Monoclinic SnHfGeSiO8 from first principles

This crystal was built from SnGe2SiO8 (Pm; itself made from SiO2 by substitution) by replacing 50% of the Ge by Hf in an ordered pattern.

How was it computed?
We optimised the atoms and lattice with plane-wave PBEsol in VASP, keeping the symmetry. We then ran G0W0@PBE (VASP) on the result. For comparison we relaxed it with the machine-learned potential MACE-MPA-0+D3(BJ).

Computing times, on virtual CPUs of a shared Intel Xeon server
Method | k-points | One run
PBEsol (VASP) | 5×8×3 | 2.7 min on 1 CPU
r2SCAN+rVV10 (VASP) | 5×8×3 | 4.3 min on 2 CPUs
HSE06 (VASP) | 3×5×2 | 4.7 min on 8 CPUs
G0W0@PBE (VASP) | 3×4×1 | 8.6 min on 16 CPUs
MACE-MPA-0+D3(BJ) | n/a | under 1 s on 1 CPU
One run is the wall time to compute the 12-atom cell from scratch, at fixed geometry with those k-points, plus any analysis of its bands, orbitals and charges, which differs between methods.

The G0W0@PBE gap is rough, as its k-mesh is coarse.

Where are the atoms?
Monoclinic, Pm (No. 6), with a = 4.521 Å, b = 3.015 Å, c = 9.178 Å, β = 90.4°
O 1a (0.727, 0, 0.373), 1b (0.172, 1/2, 0.424), 1a (0.300, 0, 0.163), 1b (0.798, 1/2, 0.095), 1a (0.681, 0, 0.825), 1b (0.216, 1/2, 0.883), 1a (0.291, 0, 0.639), 1b (0.812, 1/2, 0.597)
Si 1a (0.000, 0, 0.510)
Hf 1a (0.001, 0, 0.989)
Ge 1b (0.497, 1/2, 0.732)
Sn 1b (0.505, 1/2, 0.270)

What does the calculation predict?
Property | PBEsol | G0W0@PBE | MACE-MPA-0+D3(BJ)
Band gap (eV) | 1.97 | 3.90 | n/a
Formation energy (eV/atom) | −2.406 | n/a | −2.518
Volume per atom (Å³) | 10.42 | n/a | 10.53
Mean static permittivity | 15.9 | n/a | n/a
Bulk modulus (GPa) | 231 | n/a | 214

In PBEsol the gap is direct; the valence edge is mainly O p.

What is known of its stability?
At 0 K, PBEsol finds no imaginary vibration at the zone centre.